Relaxed structures: Ni5Si

In Ni5Si, the spins of the Ni atoms were started parallel, alternating in sign from one plane of Ni to the next, or absent. The atoms, the lattice and the sizes of the moments relaxed in each state.

Ni5Si (Cmmm), spins ferromagnetic, relaxed in r2SCAN (VASP):
{"group": "Cmmm", "cell": {"a": 3.514, "b": 10.248, "c": 3.483}, "sites": [["Ni", "2a", 0, 0, 0], ["Ni", "4i", 0, 0.3347, 0], ["Ni", "4j", 0, 0.1633, 0.5], ["Si", "2c", 0, 0.5, 0.5]]}

Ni5Si (Cmmm), spins ferromagnetic, relaxed in PBEsol (VASP):
{"group": "Cmmm", "cell": {"a": 3.498, "b": 10.211, "c": 3.477}, "sites": [["Ni", "2a", 0, 0, 0], ["Ni", "4i", 0, 0.3344, 0], ["Ni", "4j", 0, 0.1641, 0.5], ["Si", "2c", 0, 0.5, 0.5]]}

Ni5Si (Cmmm), spins alternating (100) planes, relaxed in r2SCAN (VASP):
{"group": "Cmmm", "cell": {"a": 3.518, "b": 10.21, "c": 3.48}, "sites": [["Ni", "2a", 0, 0, 0], ["Ni", "4i", 0, 0.335, 0], ["Ni", "4j", 0, 0.1633, 0.5], ["Si", "2c", 0, 0.5, 0.5]]}

Ni5Si (Cmmm), spins alternating (100) planes, relaxed in PBEsol (VASP):
{"group": "Cmmm", "cell": {"a": 3.494, "b": 10.229, "c": 3.474}, "sites": [["Ni", "2a", 0, 0, 0], ["Ni", "4i", 0, 0.3343, 0], ["Ni", "4j", 0, 0.1642, 0.5], ["Si", "2c", 0, 0.5, 0.5]]}

Ni5Si (Cmmm), no spin, relaxed in r2SCAN (VASP):
{"group": "Cmmm", "cell": {"a": 3.507, "b": 10.209, "c": 3.487}, "sites": [["Ni", "2a", 0, 0, 0], ["Ni", "4i", 0, 0.3348, 0], ["Ni", "4j", 0, 0.1637, 0.5], ["Si", "2c", 0, 0.5, 0.5]]}

Ni5Si (Cmmm), no spin, relaxed in PBEsol (VASP):
{"group": "Cmmm", "cell": {"a": 3.495, "b": 10.214, "c": 3.479}, "sites": [["Ni", "2a", 0, 0, 0], ["Ni", "4i", 0, 0.3344, 0], ["Ni", "4j", 0, 0.1641, 0.5], ["Si", "2c", 0, 0.5, 0.5]]}
